Be3Zn3S4Se2 (Cm)

The starting structure is that of BeZnS2 (R3m), with 1/3 of the S replaced by Se in one ordered arrangement.

Structure relaxed by PBE in the program VASP. Also run on that structure: the hybrid HSE06@PBE (GPAW). Relaxed separately: the machine-learned potential SevenNet-0.

Computing times, on virtual CPUs of a shared server
Method | k-points | One run
PBE (VASP) | 5×5×5 | not given
HSE06@PBE (GPAW) | 3×3×3 | 5.4 min on 2 CPUs
SevenNet-0 | n/a | under 1 s on 1 CPU
One run is the wall time to compute the 12-atom cell from scratch, at fixed geometry with those k-points, plus any analysis of its bands, orbitals and charges, which differs between methods.

The formation energy's elemental references include the S8 molecule.

The crystal is monoclinic (Cm). Its primitive cell in extended XYZ format, in Å:
12
Lattice="3.2238 -5.5849 0.0007 3.2238 5.5849 0.0007 -2.1479 0 6.0851" pbc="T T T"
Be 3.261 -1.782 3.096
Be 3.261 1.782 3.096
Be -0.073 0 3.092
S 3.222 -1.837 5.186
S 3.222 1.837 5.186
S 4.3 0 2.408
S 0.005 0 5.184
Zn 2.153 3.718 6.03
Zn 2.153 -3.718 6.03
Zn 4.294 0 0.031
Se 1.075 -1.867 2.393
Se 1.075 1.867 2.393

Be has 2 S at 2.09 to 2.18 and 2 Se at 2.30 to 2.31 Å.

Band gap (eV): PBE gives 2.86, HSE06@PBE gives 3.95
Formation energy (eV/atom): PBE gives −0.832, SevenNet-0 gives −0.847
Volume per atom (Å³): PBE gives 18.26, SevenNet-0 gives 18.38
Bulk modulus (GPa): PBE gives 74, SevenNet-0 gives 72
Harmonic-mean electron mass (m_e): PBE gives 0.220
Harmonic-mean hole mass (m_e): PBE gives 0.43
Shear modulus (GPa): PBE gives 42, SevenNet-0 gives 35
Highest TO phonon at Γ (cm⁻¹): PBE gives 557, SevenNet-0 gives 529

In PBE the gap is direct; the valence edge is mainly S p and Se p; the conduction edge is mainly Zn s and S s.

At 0 K, PBE finds no imaginary vibration at the zone centre.